Orthorhombic LiAgCuPS4 from first principles

LiAgCuPS4 was derived from Ag2CuPS4 (I-4) by rearranging the Cu and Ag atoms into a pattern of space group Aem2, then replacing 50% of the Ag by Li in an ordered pattern.

Method
VASP relaxed the cell in HSE06, with PBE PAW potentials (Li_sv, P, S, Cu, Ag), a 520 eV cutoff, Gaussian smearing of 0.02 eV, 25% exact exchange screened at 0.2 1/Å, and energies, forces and stresses corrected to twice the k-points along each axis by r2SCAN's change. A copy was also relaxed with r2SCAN (VASP).

Computing times, on virtual CPUs of a shared Intel Xeon server
Method | k-points | One run
HSE06 (VASP) | 3×3×2 | 6.6 min on 16 CPUs
r2SCAN (VASP) | 4×4×3 | 4.2 min on 6 CPUs
SCAN (VASP) | 4×4×3 | 5.5 min on 4 CPUs
SCAN+rVV10 (VASP) | 4×4×3 | 14 min on 4 CPUs
sX-LDA (VASP) | 2×2×2 | 4.3 min on 8 CPUs
One run is the wall time to compute the 16-atom cell from scratch, at fixed geometry with those k-points, plus any analysis of its bands, orbitals and charges, which differs between methods. Semilocal runs correct the energies, forces and stresses of HSE06 (VASP) for a coarse k-mesh, and a single run's time leaves them out.

The formation energy's elemental references include orthorhombic P and the S8 molecule. The HSE06 k-mesh is coarse, which can put its gap about 0.05 eV off.

Structure
The crystal is orthorhombic (Aem2). Its primitive cell in extended XYZ format, in Å:
16
Lattice="-2.7536 2.7536 -5.0922 2.7536 -2.7536 -5.0922 -5.6191 -5.6191 0" pbc="T T T"
P -5.65 -2.897 -7.633
P 0.031 -2.723 -7.633
S -4.043 -6.797 -3.82
S -3.965 -1.212 -3.56
S -4.141 -4.511 -1.374
S -1.108 -1.479 -6.466
S -1.654 -4.407 -3.56
S -1.576 1.178 -3.82
S -4.511 -4.141 -6.466
S -1.479 -1.108 -1.374
Cu 0 0 -5.051
Cu 0 0 -10.143
Ag -2.81 -2.81 -0.085
Ag -2.81 -2.81 -5.178
Li -5.634 -2.88 -2.563
Li 0.015 -2.739 -2.563

Properties
Band gap (eV): HSE06 gives 3.01, r2SCAN gives 2.02
Formation energy (eV/atom): HSE06 gives −0.565, r2SCAN gives −0.584
Volume per atom (Å³): HSE06 gives 19.70, r2SCAN gives 19.38

Stability
At 0 K, the machine-learned potential PET-OMat-S+D3(BJ) finds no imaginary vibration in a supercell of 64 atoms. Its HSE06 energy of mixing from Ag2CuPS4 and Li2CuPS4 in the Aem2 structure is +3 meV/atom.